Relaxed structures: Th2CoN3

Films of Th2CoN3 with (100) faces were cut to different thicknesses. Each has the bulk's composition, and bare surfaces. Indices refer to the conventional cell of the ordered crystal (Immm). The in-plane lattice was held at the bulk's, and all atoms relaxed.

Th2CoN3 (Immm), relaxed in PBEsol:
{"group": "Immm", "cell": {"a": 3.526, "b": 3.75, "c": 12.414}, "sites": [["Co", "2a", 0, 0, 0], ["N", "2d", 0, 0.5, 0], ["N", "4i", 0, 0, 0.1631], ["Th", "4i", 0, 0, 0.3578]]}

The (100) surface of Th2CoN3 (Immm), 3.5 Å film, spin-polarized, relaxed in PBEsol:
12
Lattice="12.4136 0 0 0 3.7502 0 0 0 14.7624" pbc="T T F"
Th 2.088 1.875 6.243
Th 10.326 1.875 6.243
N 0 1.875 6.992
Co 0 0 7.246
N 4.218 1.875 7.277
N 8.195 1.875 7.277
N 1.989 0 7.486
N 10.425 0 7.486
Co 6.207 1.875 7.517
N 6.207 0 7.77
Th 4.119 0 8.519
Th 8.295 0 8.519

The (100) surface of Th2CoN3 (Immm), 5.3 Å film, relaxed in PBEsol:
18
Lattice="12.4136 0 0 0 3.7502 0 0 0 16.5248" pbc="T T F"
N 6.207 0 6.635
Th 1.864 1.875 6.579
Co 6.207 1.875 6.565
Th 10.55 1.875 6.579
N 4.009 1.875 6.697
N 8.405 1.875 6.697
Co 0 0 8.262
N 1.953 0 8.262
Th 4.447 0 8.262
Th 7.967 0 8.262
N 10.46 0 8.262
N 0 1.875 8.262
N 4.009 1.875 9.828
N 8.405 1.875 9.828
N 6.207 0 9.89
Th 1.864 1.875 9.946
Th 10.55 1.875 9.946
Co 6.207 1.875 9.96

The (100) surface of Th2CoN3 (Immm), 7.0 Å film, spin-polarized, relaxed in PBEsol:
24
Lattice="12.4136 0 0 0 3.7502 0 0 0 18.2873" pbc="T T F"
Th 1.869 1.875 6.546
Th 10.544 1.875 6.546
Co 6.207 1.875 6.75
N 6.207 0 6.802
N 4.07 1.875 6.874
N 8.343 1.875 6.874
Co 0 0 7.872
N 1.979 0 7.929
N 10.434 0 7.929
Th 4.449 0 8.249
Th 7.964 0 8.249
N 0 1.875 8.171
Th 1.758 1.875 10.038
Th 10.656 1.875 10.038
N 6.207 0 10.116
N 4.228 1.875 10.358
Co 6.207 1.875 10.415
N 8.186 1.875 10.358
N 2.137 0 11.413
N 10.277 0 11.413
Co 0 0 11.537
N 0 1.875 11.485
Th 4.338 0 11.742
Th 8.076 0 11.742
